Relaxed structures: VMoGe4

In VMoGe4, every Mo atom was replaced by Ta or W. Each began in the structure of VMoGe4, and the atoms and the lattice relaxed within its symmetry.

VMoGe4 (Pmc21), relaxed in PBEsol (Quantum ESPRESSO):
{"group": "Pmc2_1", "cell": {"a": 3.391, "b": 8.534, "c": 6.297}, "sites": [["Ge", "2a", 0, 0.2017, 0.3642], ["Ge", "2a", 0, 0.3792, 0.9358], ["Ge", "2b", 0.5, 0.11, 0.0634], ["Ge", "2b", 0.5, 0.2894, 0.6359], ["Mo", "2b", 0.5, 0.4217, 0.2519], ["V", "2a", 0, 0.0786, 0.7487]]}

VMoGe4 (Pmc21), relaxed in rSCAN (GPAW):
{"group": "Pmc2_1", "cell": {"a": 3.415, "b": 8.55, "c": 6.313}, "sites": [["Ge", "2a", 0, 0.2025, 0.3648], ["Ge", "2a", 0, 0.3796, 0.9337], ["Ge", "2b", 0.5, 0.1115, 0.0662], ["Ge", "2b", 0.5, 0.2893, 0.6355], ["Mo", "2b", 0.5, 0.421, 0.2508], ["V", "2a", 0, 0.0789, 0.749]]}

VMoGe4 (Pmc21), relaxed in LDA (SIESTA):
{"group": "Pmc2_1", "cell": {"a": 3.379, "b": 8.495, "c": 6.276}, "sites": [["Ge", "2a", 0, 0.201, 0.3638], ["Ge", "2a", 0, 0.381, 0.9358], ["Ge", "2b", 0.5, 0.1075, 0.0631], ["Ge", "2b", 0.5, 0.2896, 0.6362], ["Mo", "2b", 0.5, 0.421, 0.2515], ["V", "2a", 0, 0.0793, 0.7496]]}

VTaGe4 (Pmc21), relaxed in PBEsol (Quantum ESPRESSO):
{"group": "Pmc2_1", "cell": {"a": 3.424, "b": 8.692, "c": 6.363}, "sites": [["Ge", "2a", 0, 0.1962, 0.3691], ["Ge", "2a", 0, 0.3763, 0.9264], ["Ge", "2b", 0.5, 0.1083, 0.0678], ["Ge", "2b", 0.5, 0.2842, 0.6356], ["Ta", "2b", 0.5, 0.4212, 0.2487], ["V", "2a", 0, 0.0783, 0.7524]]}

VTaGe4 (Pmc21), relaxed in rSCAN (GPAW):
{"group": "Pmc2_1", "cell": {"a": 3.451, "b": 8.723, "c": 6.375}, "sites": [["Ge", "2a", 0, 0.1969, 0.3697], ["Ge", "2a", 0, 0.3782, 0.9238], ["Ge", "2b", 0.5, 0.1093, 0.071], ["Ge", "2b", 0.5, 0.2839, 0.6356], ["Ta", "2b", 0.5, 0.4206, 0.2475], ["V", "2a", 0, 0.0781, 0.7524]]}

VTaGe4 (Pmc21), relaxed in LDA (SIESTA):
{"group": "Pmc2_1", "cell": {"a": 3.416, "b": 8.639, "c": 6.333}, "sites": [["Ge", "2a", 0, 0.196, 0.369], ["Ge", "2a", 0, 0.3805, 0.9263], ["Ge", "2b", 0.5, 0.1052, 0.0675], ["Ge", "2b", 0.5, 0.2849, 0.6362], ["Ta", "2b", 0.5, 0.4197, 0.2473], ["V", "2a", 0, 0.0792, 0.7537]]}

VWGe4 (Pmc21), relaxed in PBEsol (Quantum ESPRESSO):
{"group": "Pmc2_1", "cell": {"a": 3.391, "b": 8.525, "c": 6.313}, "sites": [["Ge", "2a", 0, 0.2005, 0.3658], ["Ge", "2a", 0, 0.378, 0.9344], ["Ge", "2b", 0.5, 0.1105, 0.0638], ["Ge", "2b", 0.5, 0.2882, 0.6354], ["V", "2a", 0, 0.079, 0.7493], ["W", "2b", 0.5, 0.4218, 0.2513]]}

VWGe4 (Pmc21), relaxed in rSCAN (GPAW):
{"group": "Pmc2_1", "cell": {"a": 3.414, "b": 8.537, "c": 6.327}, "sites": [["Ge", "2a", 0, 0.2014, 0.3664], ["Ge", "2a", 0, 0.3789, 0.9325], ["Ge", "2b", 0.5, 0.1122, 0.0663], ["Ge", "2b", 0.5, 0.2882, 0.6349], ["V", "2a", 0, 0.0792, 0.7495], ["W", "2b", 0.5, 0.4211, 0.2503]]}

VWGe4 (Pmc21), relaxed in LDA (SIESTA):
{"group": "Pmc2_1", "cell": {"a": 3.377, "b": 8.485, "c": 6.292}, "sites": [["Ge", "2a", 0, 0.1998, 0.3654], ["Ge", "2a", 0, 0.3799, 0.9346], ["Ge", "2b", 0.5, 0.1083, 0.0633], ["Ge", "2b", 0.5, 0.2885, 0.6357], ["V", "2a", 0, 0.0796, 0.75], ["W", "2b", 0.5, 0.421, 0.251]]}
